Relaxed structures: Zr2SeTe3

The amount of Nb in Zr2SeTe3 was varied, by putting it in place of one Zr atom (next to 6 Te) in cells of 24 and 12 atoms. In each cell the atoms and the lattice relaxed.

Nb substituting for Zr (next to 6 Te) in Zr2SeTe3 (P3m1), 12.5% Nb, relaxed in PBE+D3(BJ) (VASP):
{"group": "P3m1", "cell": {"a": 7.565, "c": 13.315}, "sites": [["Nb", "1c", "2/3", "1/3", 0.2451], ["Se", "1c", "2/3", "1/3", 0.882], ["Se", "3d", 0.1669, 0.3338, 0.8825], ["Te", "1a", 0, 0, 0.1007], ["Te", "1a", 0, 0, 0.3884], ["Te", "1c", "2/3", "1/3", 0.6187], ["Te", "3d", 0.167, 0.334, 0.6185], ["Te", "3d", 0.5043, 0.0086, 0.106], ["Te", "3d", 0.5043, 0.0086, 0.3837], ["Zr", "1a", 0, 0, 0.7649], ["Zr", "3d", 0.0004, 0.5002, 0.765], ["Zr", "3d", 0.1649, 0.3298, 0.2444]]}

Nb substituting for Zr (next to 6 Te) in Zr2SeTe3 (P3m1), 25% Nb, relaxed in PBE+D3(BJ) (VASP):
12
Lattice="1.8799 -3.2561 0 -3.7599 0 0 0 0 -26.5403" pbc="T T T"
Se 0 0 -25.076
Zr 0 -2.171 -23.505
Te 0 0 -21.551
Te 0 -2.171 -18.423
Zr 0 0 -16.524
Te 0 -2.171 -14.627
Se 0 0 -11.642
Zr 0 -2.171 -10.071
Te 0 0 -8.115
Te 0 -2.171 -5.023
Nb 0 0 -3.231
Te 0 -2.171 -1.454
